Relaxed structures: ZrGeSiO6

Hydrostatic pressure was applied to ZrGeSiO6. The atoms and the lattice relaxed at each pressure.

ZrGeSiO6 (P2), at 5 GPa, relaxed in r2SCAN (VASP):
{"group": "P2", "cell": {"a": 5.207, "b": 6.083, "c": 5.54, "beta": 117.43}, "sites": [["Ge", "1b", 0, 0.343, 0.5], ["O", "2e", 0.171, 0.1812, 0.7846], ["O", "2e", 0.2235, 0.508, 0.4297], ["O", "2e", 0.4157, 0.8116, 0.2377], ["Si", "1d", 0.5, 0.6594, 0.5], ["Zr", "1c", 0.5, 0.9962, 0]]}

ZrGeSiO6 (P2), at 5 GPa, relaxed in PBEsol (VASP):
{"group": "P2", "cell": {"a": 5.203, "b": 6.09, "c": 5.544, "beta": 117.49}, "sites": [["Ge", "1b", 0, 0.3429, 0.5], ["O", "2e", 0.1723, 0.181, 0.7849], ["O", "2e", 0.2199, 0.5079, 0.4235], ["O", "2e", "5/12", 0.812, 0.2369], ["Si", "1d", 0.5, 0.6592, 0.5], ["Zr", "1c", 0.5, 0.9963, 0]]}

ZrGeSiO6 (P2), at 10 GPa, relaxed in r2SCAN (VASP):
{"group": "P2", "cell": {"a": 5.097, "b": 6.123, "c": 5.34, "beta": 117.72}, "sites": [["Ge", "1d", 0.5, 0.6583, 0.5], ["O", "2e", 0.1674, 0.1877, 0.7716], ["O", "2e", 0.2103, 0.4893, 0.4304], ["O", "2e", 0.3652, 0.821, 0.2068], ["Si", "1b", 0, 0.3389, 0.5], ["Zr", "1c", 0.5, 0.0068, 0]]}

ZrGeSiO6 (P2), at 10 GPa, relaxed in PBEsol (VASP):
{"group": "P2", "cell": {"a": 5.041, "b": 6.169, "c": 5.295, "beta": 116.77}, "sites": [["Ge", "1d", 0.5, 0.6575, 0.5], ["O", "2e", 0.1702, 0.1879, 0.7717], ["O", "2e", 0.2052, 0.4884, 0.4159], ["O", "2e", 0.3664, 0.8215, 0.2081], ["Si", "1b", 0, 0.3386, 0.5], ["Zr", "1c", 0.5, 0.0084, 0]]}
